Relaxed structures from a DFT study of interstitial Si in InP (F-43m)

They can include metastable forms and reference structures, such as a clean host or a free molecule. Learned potentials proposed many of the starting structures, and made any amorphous part.

A periodic cell (In27P27Si, charge +2), relaxed in r2SCAN+rVV10:
55
Lattice="-8.8286 0 8.8286 0 8.8286 8.8286 -8.8286 8.8286 0" pbc="T T T"
In -0.205 2.928 2.917
In -2.986 5.853 2.926
In -5.919 8.622 2.909
P -4.449 4.378 4.379
P -7.413 7.299 4.413
P -10.356 10.248 4.412
In -2.981 2.931 5.846
In -5.899 5.855 5.844
In -0.053 5.864 5.888
In -8.862 8.806 5.86
In -2.951 8.764 5.877
In -5.911 11.745 6.038
P -7.412 4.418 7.299
P -10.329 7.339 7.329
P -4.454 7.318 7.334
P -13.245 10.249 7.299
P -10.326 13.196 7.331
P -7.407 10.241 7.362
In -5.909 2.928 8.626
In -8.865 5.874 8.79
In -2.937 5.865 8.78
In -11.799 8.805 8.795
In -5.9 8.805 8.809
In -0.044 8.765 8.786
In -2.981 11.729 8.815
In -8.849 11.752 8.809
In -5.932 14.676 8.81
P -10.358 4.419 10.242
P -13.247 7.298 10.242
P -7.407 7.349 10.248
P -10.295 10.239 10.249
P -4.447 10.268 10.278
P -7.383 13.203 10.278
P -10.326 16.152 10.291
P -16.137 10.336 10.352
P -13.333 13.122 10.354
In -5.905 6.029 11.748
In -2.978 8.813 11.735
Si -14.741 11.748 11.744
In -11.615 11.742 11.749
In -5.917 11.741 11.743
In -8.847 14.677 11.731
In -8.847 8.802 11.754
P -13.34 10.324 13.143
P -16.134 13.123 13.148
P -10.326 7.318 13.201
P -7.382 10.267 13.21
P -10.294 13.241 13.25
P -13.239 16.187 13.249
In -5.926 8.813 14.681
In -8.843 11.728 14.679
In -11.791 14.697 14.697
P -10.327 10.288 16.161
P -13.24 13.241 16.192
P -16.199 16.151 16.158

A periodic cell (In27P27Si, charge +4), relaxed in r2SCAN+rVV10:
55
Lattice="-8.8286 0 8.8286 0 8.8286 8.8286 -8.8286 8.8286 0" pbc="T T T"
In -3.014 0.093 3.013
In -5.793 2.891 3.043
In -8.741 5.962 3.169
P -4.416 4.507 4.415
P -10.274 10.324 4.407
P -7.291 7.497 4.457
In -5.831 0.083 5.824
In -3.047 2.889 5.787
In -8.777 2.998 5.928
In -11.746 5.937 5.918
In -5.897 5.952 5.894
In -8.841 8.873 5.918
P -4.456 7.497 7.29
P -7.312 10.326 7.316
P -10.328 13.244 7.324
P -7.357 4.504 7.357
P -10.294 7.407 7.363
P -13.255 10.318 7.381
In -3.17 5.957 8.734
Si -8.827 0.177 8.833
In -5.929 2.996 8.772
In -8.827 5.963 8.827
In -11.743 8.871 8.815
In -5.916 8.872 8.843
In -8.828 11.566 8.828
In -8.855 14.645 8.849
In -11.725 2.995 8.882
In -14.508 5.957 8.905
P -16.309 10.276 10.17
P -10.157 16.408 10.16
P -10.296 4.503 10.297
P -7.359 7.404 10.296
P -10.339 10.322 10.344
P -4.406 10.326 10.275
P -13.275 13.271 10.295
P -7.324 13.251 10.331
P -13.202 7.482 10.356
In -8.883 2.994 11.724
In -5.915 5.932 11.745
In -8.815 8.866 11.741
In -11.762 5.949 11.759
In -14.717 8.949 11.755
In -11.764 11.868 11.763
P -10.357 7.481 13.202
P -13.237 10.421 13.239
P -16.189 13.265 13.21
P -13.245 16.168 13.247
P -7.386 10.322 13.253
P -10.297 13.274 13.276
In -8.91 5.95 14.503
In -11.756 8.947 14.717
In -14.715 11.863 14.715
P -13.209 13.267 16.191
P -10.168 10.272 16.313
P -16.335 16.39 16.341

A periodic cell (In27P27Si), relaxed in r2SCAN+rVV10:
55
Lattice="-8.8286 0 8.8286 0 8.8286 8.8286 -8.8286 8.8286 0" pbc="T T T"
In -5.85 5.88 0.044
In -5.867 2.926 2.963
In -8.784 5.881 2.979
In -2.889 5.857 2.969
In -8.896 11.61 3.271
P -4.396 4.403 4.43
P -7.298 7.35 4.44
P -10.449 10.122 4.474
In -5.855 5.859 5.935
In -8.799 8.805 5.885
In -2.922 8.791 5.905
In -11.766 11.752 5.891
In -8.797 2.915 5.957
In -5.826 11.746 5.964
In -8.819 14.694 5.953
P -10.441 7.394 7.218
P -13.183 10.124 7.212
P -4.376 7.326 7.395
P -7.347 10.263 7.375
P -10.287 13.183 7.374
P -7.36 4.355 7.505
In -8.931 6.153 8.72
In -5.839 8.835 8.837
In -14.383 11.618 8.764
In -11.708 14.696 8.841
In -8.825 17.63 8.832
In -11.702 2.911 8.855
In -11.773 8.807 8.86
In -8.803 11.744 8.856
P -7.981 3.645 9.682
Si -16.235 10.35 10.243
P -10.15 4.35 10.286
P -7.38 7.402 10.276
P -10.283 10.264 10.313
P -4.387 10.292 10.32
P -13.118 13.17 10.282
P -7.336 13.219 10.321
P -10.265 16.137 10.316
P -13.215 7.348 10.36
In -6.155 5.556 11.512
In -11.874 17.497 11.742
In -8.818 8.834 11.818
In -14.685 8.919 11.797
In -11.694 11.75 11.832
P -13.426 15.968 13.061
P -10.261 7.326 13.281
P -13.182 10.3 13.302
P -7.336 10.291 13.272
P -10.234 13.227 13.291
P -16.212 13.161 13.373
In -11.877 14.667 14.609
In -14.743 17.499 14.616
P -10.292 10.249 16.191
P -16.171 16.136 16.22
P -13.196 13.226 16.25

A periodic cell (In27P27Si, charge -2), relaxed in r2SCAN+rVV10:
55
Lattice="-8.8286 0 8.8286 0 8.8286 8.8286 -8.8286 8.8286 0" pbc="T T T"
In -5.906 5.895 0.013
In -8.807 5.939 2.919
In -3.009 5.866 2.969
In -9.197 11.583 3.305
P -7.347 7.482 4.325
P -4.422 4.342 4.417
P -10.584 10.057 4.707
In -5.819 6.046 5.662
In -5.944 11.744 5.915
In -8.869 8.669 5.995
In -11.928 11.706 6.036
In -8.871 14.698 5.954
P -7.239 4.536 7.003
P -4.346 7.388 7.289
P -13.303 10.094 7.428
P -7.363 10.196 7.387
P -10.311 13.17 7.367
P -10.201 7.084 7.507
In -5.435 3.365 8.393
In -8.755 0.182 8.786
In -2.7 6.069 8.758
In -11.697 8.676 8.84
In -5.899 8.701 8.838
In -8.821 11.714 8.834
In -2.989 11.74 8.875
In -8.66 5.426 8.979
P -7.117 3.538 10.116
P -12.891 13.413 10.179
P -7.352 7.212 10.3
P -13.272 7.351 10.346
P -10.272 10.209 10.302
P -4.446 10.192 10.305
P -7.364 13.211 10.307
P -10.194 16.33 10.291
P -10.445 4.303 10.465
Si -16.492 10.343 10.597
In -14.85 14.292 11.64
In -8.81 8.7 11.743
In -14.695 8.991 11.693
In -11.705 11.796 11.701
In -5.895 11.711 11.759
In -11.873 17.506 11.813
P -7.358 10.199 13.207
P -13.216 10.387 13.214
P -10.269 13.269 13.205
P -13.37 15.93 13.17
P -10.332 7.33 13.267
P -16.363 13.148 13.384
In -8.772 11.781 14.622
In -14.725 17.514 14.65
In -11.751 8.927 14.672
In -11.78 14.688 14.739
P -10.292 10.386 16.14
P -13.283 13.205 16.217
P -16.237 16.181 16.211

A periodic cell (In27P27Si, charge -1, atomic moments summing to 0.5 μB), relaxed in r2SCAN+rVV10:
55
Lattice="-8.8286 0 8.8286 0 8.8286 8.8286 -8.8286 8.8286 0" pbc="T T T"
In -5.863 2.929 2.963
In -8.788 5.892 2.989
In -2.883 5.854 2.979
In -8.916 11.509 3.275
P -4.397 4.418 4.417
P -7.303 7.357 4.454
P -10.495 10.09 4.533
In -2.944 2.957 5.886
In -5.853 5.847 5.924
In -8.813 8.783 5.906
In -5.843 11.748 5.944
In -8.808 14.722 5.95
In -8.762 2.929 5.976
P -10.427 7.338 7.235
P -13.133 10.102 7.174
P -4.376 7.347 7.378
P -7.356 10.265 7.376
P -10.288 13.213 7.372
P -7.304 4.359 7.494
In -14.388 11.533 8.746
In -8.905 6.145 8.752
In -11.752 8.788 8.845
In -5.832 8.846 8.836
In -8.808 11.76 8.849
In -11.713 14.726 8.843
In -11.683 2.921 8.89
In -14.665 5.889 8.869
In -17.614 8.845 8.873
P -7.996 3.768 9.673
P -13.118 13.156 10.236
P -7.367 7.428 10.289
P -10.281 10.267 10.304
P -4.383 10.287 10.332
Si -16.22 10.433 10.265
P -7.335 13.23 10.322
P -10.262 16.161 10.325
P -10.161 4.345 10.353
P -13.193 7.348 10.355
In -6.235 5.455 11.432
In -14.728 8.906 11.747
In -8.813 8.851 11.824
In -11.712 11.754 11.814
In -11.895 17.476 11.775
P -13.459 15.899 13.031
P -10.265 7.351 13.286
P -13.209 10.293 13.273
P -7.32 10.292 13.278
P -10.23 13.207 13.285
P -16.258 13.143 13.37
In -11.885 14.645 14.603
In -14.708 17.482 14.597
In -11.75 8.835 14.734
P -10.274 10.266 16.207
P -16.158 16.162 16.228
P -13.202 13.202 16.255

A periodic cell (In27P27Si, charge +1, atomic moments summing to 0.5 μB), relaxed in r2SCAN+rVV10:
55
Lattice="-8.8286 0 8.8286 0 8.8286 8.8286 -8.8286 8.8286 0" pbc="T T T"
In -0.185 2.938 2.911
In -2.969 5.852 2.932
In -5.913 8.649 2.917
P -4.449 4.375 4.378
P -7.407 7.287 4.412
P -10.355 10.245 4.402
In -2.982 2.919 5.844
In -3.014 8.805 5.807
In -0.041 5.839 5.88
In -5.891 5.854 5.859
In -8.851 8.805 5.852
In -5.907 11.758 6.027
P -7.425 4.409 7.284
P -4.429 7.308 7.336
P -10.326 7.352 7.332
P -13.253 10.244 7.299
P -10.326 13.184 7.33
P -7.399 10.235 7.366
In -5.915 2.937 8.642
In -8.868 5.863 8.785
In -11.807 8.804 8.807
In -5.885 8.786 8.802
In -8.85 11.737 8.81
In -2.956 11.694 8.791
In -11.774 14.668 8.789
In -5.933 14.681 8.802
In -8.813 17.617 8.85
P -10.368 4.41 10.23
P -7.418 7.354 10.238
P -13.247 7.287 10.251
P -10.295 10.235 10.26
P -4.448 10.27 10.275
P -7.388 13.207 10.272
P -10.333 16.139 10.272
P -16.111 10.377 10.371
P -13.34 13.148 10.351
In -5.907 6.037 11.748
In -2.971 8.802 11.72
In -5.922 11.744 11.737
Si -14.751 11.825 11.735
In -8.858 14.681 11.729
In -8.857 8.784 11.768
In -11.634 11.758 11.753
P -13.378 10.383 13.113
P -16.131 13.148 13.146
P -10.32 7.304 13.225
P -7.384 10.268 13.208
P -10.283 13.239 13.264
P -13.23 16.194 13.256
In -5.94 8.801 14.686
In -8.869 11.692 14.7
In -11.785 14.693 14.704
P -10.322 10.216 16.165
P -13.225 13.239 16.206
P -16.216 16.141 16.156

A periodic cell (In27P27Si, charge +3, atomic moments summing to 0.6 μB), relaxed in r2SCAN+rVV10:
55
Lattice="-8.8286 0 8.8286 0 8.8286 8.8286 -8.8286 8.8286 0" pbc="T T T"
In -2.99 0.1 2.992
In -5.809 2.917 3.025
In -8.769 5.958 3.132
P -4.414 4.506 4.414
P -10.287 10.342 4.416
P -7.312 7.477 4.455
In -5.843 0.096 5.846
In -3.026 2.915 5.807
In -8.782 2.986 5.928
In -5.894 5.95 5.892
In -11.758 5.954 5.9
In -8.847 8.884 5.908
P -4.455 7.478 7.311
P -7.317 10.326 7.319
P -10.341 13.239 7.32
P -7.36 4.496 7.361
P -10.296 7.411 7.36
P -13.243 10.339 7.372
Si -8.827 0.122 8.831
In -5.928 2.984 8.779
In -8.828 5.964 8.827
In -3.135 5.957 8.764
In -11.749 8.882 8.811
In -5.908 8.883 8.846
In -8.828 11.599 8.827
In -8.839 14.662 8.833
In -11.73 2.984 8.876
In -14.531 5.955 8.886
P -16.319 10.253 10.166
P -10.194 16.395 10.194
P -10.295 4.495 10.295
P -7.358 7.41 10.297
P -13.203 7.472 10.341
P -10.336 10.326 10.338
P -4.415 10.341 10.288
P -7.317 13.243 10.342
P -13.283 13.27 10.304
In -8.877 2.985 11.73
In -8.811 8.88 11.748
In -11.764 5.947 11.761
In -5.9 5.952 11.757
In -14.727 8.923 11.755
In -11.77 11.859 11.768
P -10.343 7.472 13.203
P -7.373 10.339 13.245
P -13.242 10.397 13.241
P -16.181 13.271 13.204
P -13.244 16.214 13.245
P -10.304 13.272 13.284
In -8.892 5.951 14.53
In -11.756 8.924 14.725
In -14.714 11.858 14.713
P -13.201 13.27 16.182
P -10.164 10.248 16.322
P -16.294 16.388 16.297

A periodic cell (In27P27Si, charge +1, atomic moments summing to 0.5 μB), relaxed in r2SCAN+rVV10:
55
Lattice="-8.8286 0 8.8286 0 8.8286 8.8286 -8.8286 8.8286 0" pbc="T T T"
In -0.032 2.917 2.943
In -5.948 8.842 2.906
P -4.459 4.44 4.389
P -7.392 7.365 4.41
P -10.368 10.294 4.39
In -2.977 2.988 5.843
In -0.114 5.86 5.845
In -8.715 2.789 5.93
In -5.924 5.894 5.879
In -8.896 8.838 5.859
In -2.999 8.828 5.871
In -5.946 11.809 5.862
In -14.427 8.477 6.195
P -7.411 4.441 7.346
P -7.403 10.299 7.337
P -10.492 7.309 7.374
P -4.452 7.351 7.351
P -13.248 10.401 7.384
P -10.343 13.218 7.368
Si -12.767 6.812 7.868
In -5.959 2.988 8.83
In -8.914 5.884 8.821
In -2.994 5.876 8.816
In -5.933 8.826 8.807
In -0.104 8.838 8.829
In -8.863 11.767 8.815
In -2.978 11.799 8.822
In -11.686 9.184 8.943
In -6.29 14.586 8.949
P -13.263 7.307 10.136
P -10.326 4.39 10.305
P -7.416 7.357 10.265
P -16.245 10.295 10.263
P -4.458 10.3 10.259
P -13.266 13.217 10.296
P -10.332 16.141 10.292
P -10.163 10.34 10.473
P -7.437 13.055 10.474
In -11.815 5.882 11.713
In -5.955 5.862 11.702
In -2.964 8.839 11.693
In -11.816 11.768 11.774
In -8.852 14.716 11.775
In -8.718 8.793 11.914
In -5.873 11.619 11.908
P -13.226 16.118 13.106
P -10.373 7.36 13.211
P -13.298 10.301 13.231
P -10.148 13.053 13.193
P -16.246 13.258 13.218
P -7.156 10.069 13.471
In -11.666 14.585 14.348
P -10.37 10.301 16.169
P -13.24 13.374 16.216
P -16.355 16.122 16.216

A periodic cell (In27P27Si), relaxed in r2SCAN+rVV10:
55
Lattice="-8.8286 0 8.8286 0 8.8286 8.8286 -8.8286 8.8286 0" pbc="T T T"
In -5.896 5.901 0.022
In -2.932 2.783 0.181
In -2.981 5.92 2.94
In -5.734 2.784 2.991
In -5.964 8.825 2.95
In -11.297 8.327 3.447
P -4.453 4.46 4.419
P -7.542 7.3 4.479
P -10.275 10.43 4.476
Si -9.694 6.708 5.053
In -8.85 2.994 5.894
In -3.002 3.009 5.904
In -5.952 5.899 5.902
In -0.037 5.904 5.883
In -5.903 11.783 5.891
In -8.724 9.192 6.032
P -10.275 7.299 7.209
P -4.457 7.385 7.335
P -13.281 10.313 7.343
P -7.363 4.402 7.384
P -10.305 13.242 7.368
P -7.191 10.36 7.557
In -8.851 5.893 8.794
In -2.991 5.897 8.777
In -11.798 8.822 8.788
In -8.854 11.783 8.849
In -14.72 11.765 8.852
In -5.736 8.828 9.016
P -10.249 16.139 10.169
P -10.333 4.458 10.293
P -13.275 7.402 10.305
P -7.416 7.38 10.287
P -16.234 10.318 10.291
P -10.36 10.322 10.291
P -7.18 13.063 10.266
P -13.281 13.287 10.293
P -4.141 10.031 10.609
In -8.707 14.598 11.422
In -8.849 3.006 11.746
In -5.974 5.893 11.753
In -8.881 8.857 11.759
In -11.797 11.84 11.78
P -10.333 7.375 13.246
P -13.287 10.323 13.214
P -7.417 10.321 13.237
P -16.212 13.242 13.268
P -10.271 13.393 13.303
P -13.404 16.139 13.317
In -11.818 8.862 14.694
In -5.979 8.87 14.732
In -12.157 14.596 14.861
P -10.338 10.325 16.157
P -16.205 16.166 16.195
P -13.313 13.063 16.39
In -8.838 8.872 17.59

A periodic cell (In64P64Si, charge +2), relaxed in r2SCAN+rVV10:
129
Lattice="-11.7714 0 11.7714 0 11.7714 11.7714 -11.7714 11.7714 0" pbc="T T T"
In -0.188 2.943 2.943
In -8.828 11.588 2.943
In -2.971 5.901 2.95
In -5.871 8.803 2.951
P -4.423 4.415 4.411
P -7.359 7.353 4.411
P -10.329 10.255 4.443
P -13.289 13.214 4.446
In -2.972 2.954 5.899
In -5.888 5.886 5.882
In -0.018 5.906 5.905
In -14.713 8.831 5.891
In -8.82 8.803 5.9
In -2.942 8.829 5.893
In -11.775 11.768 5.89
In -5.867 11.754 5.903
In -8.827 14.712 6.074
P -7.359 4.415 7.348
P -10.312 7.36 7.358
P -4.417 7.356 7.354
P -13.242 10.303 7.357
P -7.365 10.302 7.356
P -16.185 13.233 7.358
P -10.33 13.213 7.404
P -13.24 16.175 7.356
In -5.873 2.954 8.799
In -14.713 5.893 8.829
In -8.82 5.901 8.8
In -2.942 5.896 8.829
In -17.652 8.831 8.829
In -11.776 8.831 8.828
In -5.877 8.829 8.83
In -0.008 8.83 8.828
In -14.714 11.769 8.828
In -2.942 11.766 8.829
In -8.819 11.758 8.857
In -11.783 14.724 8.858
In -5.87 14.707 8.857
In -8.836 17.671 8.857
P -10.329 4.445 10.255
P -13.243 7.36 10.3
P -7.368 7.356 10.302
P -16.185 10.302 10.3
P -10.31 10.299 10.3
P -4.416 10.304 10.302
P -19.097 13.213 10.253
P -13.242 13.232 10.3
P -7.357 13.245 10.307
P -16.186 16.175 10.302
P -10.297 16.185 10.309
P -13.239 19.128 10.303
In -8.827 2.944 11.582
In -11.777 5.893 11.765
In -5.865 5.906 11.752
In -14.714 8.831 11.766
In -2.943 8.83 11.764
In -8.818 8.858 11.759
In -17.652 11.767 11.767
In -11.765 11.777 11.777
In -5.886 11.775 11.773
In -0.018 11.755 11.753
In -14.684 14.723 11.759
In -8.827 14.715 11.78
In -2.97 14.708 11.757
In -11.769 17.656 11.774
In -5.89 17.653 11.776
In -8.837 20.573 11.757
P -13.288 4.445 13.213
P -16.184 7.36 13.23
P -10.33 7.403 13.213
P -19.099 10.255 13.213
P -13.242 10.299 13.232
P -7.357 10.31 13.245
P -16.138 13.213 13.212
P -10.299 13.244 13.244
P -4.421 13.247 13.244
P -13.234 16.185 13.246
P -7.358 16.187 13.243
P -10.298 19.123 13.244
P -22.008 13.307 13.305
P -19.192 16.121 13.308
P -16.186 19.127 13.255
P -13.241 22.074 13.253
In -8.827 6.079 14.715
In -11.783 8.858 14.724
In -5.872 8.858 14.706
In -14.684 11.758 14.723
In -8.827 11.782 14.715
In -2.971 11.76 14.705
Si -20.601 14.722 14.712
In -17.468 14.712 14.716
In -11.762 14.715 14.716
In -5.895 14.716 14.713
In -14.686 17.671 14.707
In -8.829 17.651 14.714
In -11.786 20.573 14.706
P -19.188 13.304 16.125
P -22.004 16.121 16.121
P -13.24 7.356 16.174
P -16.186 10.302 16.176
P -10.297 10.31 16.185
P -13.235 13.245 16.185
P -7.357 13.245 16.185
P -16.14 16.215 16.216
P -10.299 16.187 16.185
P -13.244 19.13 16.198
P -19.097 19.175 16.218
P -16.184 22.072 16.197
In -8.829 14.716 17.648
In -8.837 8.858 17.671
In -11.769 11.775 17.656
In -5.891 11.778 17.652
In -14.686 14.707 17.672
In -17.65 17.662 17.664
In -11.766 17.653 17.653
P -13.241 10.304 19.126
P -10.298 13.247 19.12
P -16.186 13.253 19.127
P -13.243 16.199 19.13
P -22.059 19.128 19.127
P -16.185 19.13 19.129
P -19.117 22.072 19.129
P -19.098 16.215 19.174
In -8.837 11.76 20.571
In -11.785 14.708 20.572
P -13.241 13.255 22.073
P -16.184 16.199 22.07
P -19.116 19.13 22.07
P -22.061 22.075 22.072

A periodic cell (In64P64Si, charge +4), relaxed in r2SCAN+rVV10:
129
Lattice="-11.7714 0 11.7714 0 11.7714 11.7714 -11.7714 11.7714 0" pbc="T T T"
In -2.914 2.941 0.043
In -0.044 2.941 2.913
In -2.95 5.894 2.949
In -3.038 0.072 3.035
In -5.882 2.929 2.959
In -8.712 5.752 3.057
In -11.695 8.842 3.161
P -4.41 4.407 4.409
P -7.346 7.372 4.422
P -13.225 13.228 4.418
P -10.241 10.363 4.474
In -8.811 2.927 5.886
In -2.959 2.928 5.88
In -11.758 5.866 5.925
In -5.886 5.86 5.883
In -14.712 8.82 5.926
In -8.805 8.82 5.923
In -11.781 11.779 5.936
P -4.424 7.372 7.343
P -13.217 16.158 7.337
P -7.358 4.403 7.357
P -10.297 7.36 7.36
P -13.238 10.289 7.369
P -7.353 10.322 7.351
P -16.185 13.222 7.355
P -10.284 13.242 7.355
In -8.739 0.066 8.734
In -3.061 5.75 8.708
In -5.888 2.925 8.81
In -14.697 5.873 8.842
In -8.818 5.891 8.817
In -17.613 8.82 8.825
In -11.765 8.824 8.84
In -5.925 8.821 8.803
In -14.71 11.761 8.828
In -8.836 11.764 8.835
In -11.78 14.665 8.818
In -11.724 2.94 8.853
P -4.475 10.363 10.239
P -10.298 4.441 10.297
P -13.241 7.356 10.295
P -7.36 7.36 10.296
P -16.17 10.289 10.299
P -10.297 10.295 10.296
P -19.122 13.224 10.312
P -13.239 13.221 10.299
P -7.356 13.243 10.281
P -10.252 16.126 10.25
P -16.2 16.157 10.322
P -13.27 19.086 10.269
In -8.855 2.939 11.722
In -3.165 8.839 11.691
Si -11.771 0.122 11.771
In -17.615 5.87 11.779
In -11.77 5.91 11.768
In -5.926 5.866 11.757
In -20.386 8.842 11.842
In -14.696 8.825 11.77
In -8.841 8.824 11.763
In -11.769 11.75 11.767
In -17.604 11.776 11.758
In -5.938 11.779 11.779
In -14.72 14.663 11.758
In -8.819 14.665 11.779
In -11.769 17.381 11.767
In -11.781 20.492 11.776
P -22.2 13.154 13.111
P -13.101 22.254 13.101
P -13.242 4.442 13.241
P -16.177 7.362 13.239
P -10.297 7.356 13.239
P -13.24 10.295 13.238
P -7.37 10.289 13.237
P -10.301 13.221 13.237
P -4.421 13.23 13.224
P -19.157 16.149 13.233
P -7.339 16.159 13.216
P -19.065 10.359 13.296
P -16.183 13.24 13.253
P -13.285 16.125 13.284
P -16.203 19.112 13.257
P -10.272 19.088 13.267
In -8.844 5.872 14.695
In -17.616 8.819 14.733
In -11.772 8.825 14.694
In -5.927 8.82 14.71
In -20.621 11.8 14.686
In -14.703 11.762 14.7
In -8.83 11.761 14.708
In -17.652 14.719 14.706
In -11.76 14.663 14.719
In -14.719 17.651 14.719
P -13.24 7.362 16.176
P -16.186 10.32 16.184
P -10.301 10.288 16.167
P -13.255 13.239 16.18
P -7.357 13.222 16.183
P -19.142 13.259 16.165
P -22.076 16.151 16.154
P -16.184 16.185 16.183
P -10.323 16.157 16.198
P -19.135 19.097 16.174
P -13.258 19.112 16.202
P -16.187 22.017 16.186
In -11.78 5.869 17.613
In -14.734 8.82 17.613
In -8.827 8.82 17.61
In -11.759 11.777 17.601
In -17.654 11.786 17.653
In -20.602 14.719 17.655
In -14.706 14.719 17.651
In -17.654 17.653 17.652
In -17.655 23.532 17.653
P -13.297 10.36 19.063
P -10.315 13.226 19.119
P -16.165 13.259 19.141
P -19.123 16.186 19.122
P -22.051 19.115 19.107
P -16.177 19.097 19.133
P -19.125 22.02 19.122
P -13.236 16.15 19.156
In -11.845 8.84 20.382
In -14.686 11.8 20.62
In -17.656 14.72 20.6
In -20.587 17.653 20.587
P -16.155 16.151 22.076
P -19.109 19.115 22.051
P -13.111 13.154 22.199
P -22.215 22.245 22.216

A periodic cell (In64P64Si), relaxed in r2SCAN+rVV10:
129
Lattice="-11.7714 0 11.7714 0 11.7714 11.7714 -11.7714 11.7714 0" pbc="T T T"
In -2.929 5.87 2.943
In -5.908 8.821 2.924
In -11.821 14.624 3.221
P -4.427 4.402 4.399
P -7.376 7.345 4.395
P -10.29 10.309 4.381
P -13.363 13.135 4.482
In -2.992 2.935 5.902
In -5.904 5.879 5.866
In -8.847 8.821 5.863
In -2.961 8.814 5.869
In -11.769 11.725 5.888
In -5.887 11.751 5.885
In -8.802 14.705 5.931
In -11.786 17.664 5.917
P -7.371 4.402 7.343
P -4.43 7.34 7.34
P -13.269 10.283 7.335
P -7.374 10.283 7.342
P -16.205 13.203 7.337
P -10.313 13.222 7.348
P -13.262 16.163 7.349
P -10.301 7.337 7.352
In -5.869 2.935 8.778
In -8.828 5.87 8.84
In -2.96 5.867 8.812
In -11.771 8.843 8.781
In -5.902 8.814 8.81
In -0.023 8.796 8.796
In -14.723 11.757 8.82
In -8.837 11.757 8.817
In -2.962 11.758 8.809
In -11.782 14.697 8.818
In -5.883 14.697 8.828
In -8.834 17.65 8.835
P -13.355 7.438 10.189
P -19.059 13.135 10.18
P -10.349 4.388 10.339
P -7.356 7.346 10.3
P -16.207 10.283 10.274
P -10.311 10.287 10.285
P -4.431 10.281 10.278
P -13.254 13.226 10.289
P -7.368 13.227 10.287
P -16.194 16.163 10.281
P -10.313 16.17 10.29
P -13.263 19.105 10.279
In -11.86 6.116 11.68
In -2.975 8.795 11.747
In -0.051 11.697 11.721
In -20.325 14.624 11.719
In -14.761 8.843 11.773
In -8.82 8.839 11.758
In -17.655 11.725 11.774
In -11.782 11.756 11.76
In -5.893 11.756 11.754
In -14.724 14.697 11.761
In -8.839 14.699 11.758
In -2.943 14.692 11.755
In -11.786 17.646 11.757
In -5.892 17.645 11.765
In -17.627 17.663 11.756
In -8.843 20.601 11.767
P -11.024 3.551 12.524
Si -22.169 13.23 13.143
P -13.203 4.387 13.19
P -16.19 7.337 13.242
P -10.322 7.396 13.221
P -13.257 10.288 13.232
P -7.359 10.294 13.237
P -16.194 13.223 13.23
P -10.312 13.228 13.23
P -4.429 13.231 13.224
P -19.044 16.173 13.235
P -13.253 16.17 13.229
P -7.369 16.171 13.23
P -16.189 19.114 13.244
P -10.315 19.117 13.228
P -13.283 22.014 13.214
P -19.161 10.31 13.253
In -8.947 5.751 14.596
In -11.785 8.84 14.723
In -5.937 8.771 14.708
In -2.994 11.706 14.664
In -14.726 11.757 14.706
In -8.84 11.761 14.703
In -20.599 11.869 14.716
In -17.612 14.706 14.74
In -11.784 14.699 14.703
In -5.897 14.7 14.699
In -14.708 17.65 14.708
In -8.846 17.643 14.697
In -11.776 20.6 14.7
P -19.216 19.035 16.098
P -13.241 7.346 16.187
P -16.201 10.283 16.169
P -10.306 10.295 16.184
P -13.255 13.228 16.175
P -7.369 13.233 16.174
P -19.098 13.26 16.217
P -16.165 16.188 16.198
P -10.313 16.171 16.173
P -13.236 19.122 16.177
P -16.227 22.025 16.163
P -22.077 16.174 16.272
In -8.834 8.772 17.606
In -5.91 11.739 17.632
In -11.788 11.757 17.65
In -8.844 14.7 17.645
In -17.704 17.651 17.61
In -14.735 20.577 17.634
In -14.714 14.697 17.66
In -11.778 17.645 17.651
P -13.264 10.282 19.111
P -16.197 13.228 19.117
P -10.318 13.231 19.114
P -19.116 16.189 19.149
P -13.244 16.171 19.121
P -22.069 19.115 19.126
P -16.227 19.111 19.087
P -19.151 22.025 19.087
In -8.877 11.707 20.55
In -14.767 17.624 20.547
In -11.786 14.693 20.601
In -17.68 20.577 20.579
P -13.273 13.213 22.041
P -22.1 22.015 22.031
P -16.193 16.171 22.07
P -19.136 19.122 22.079
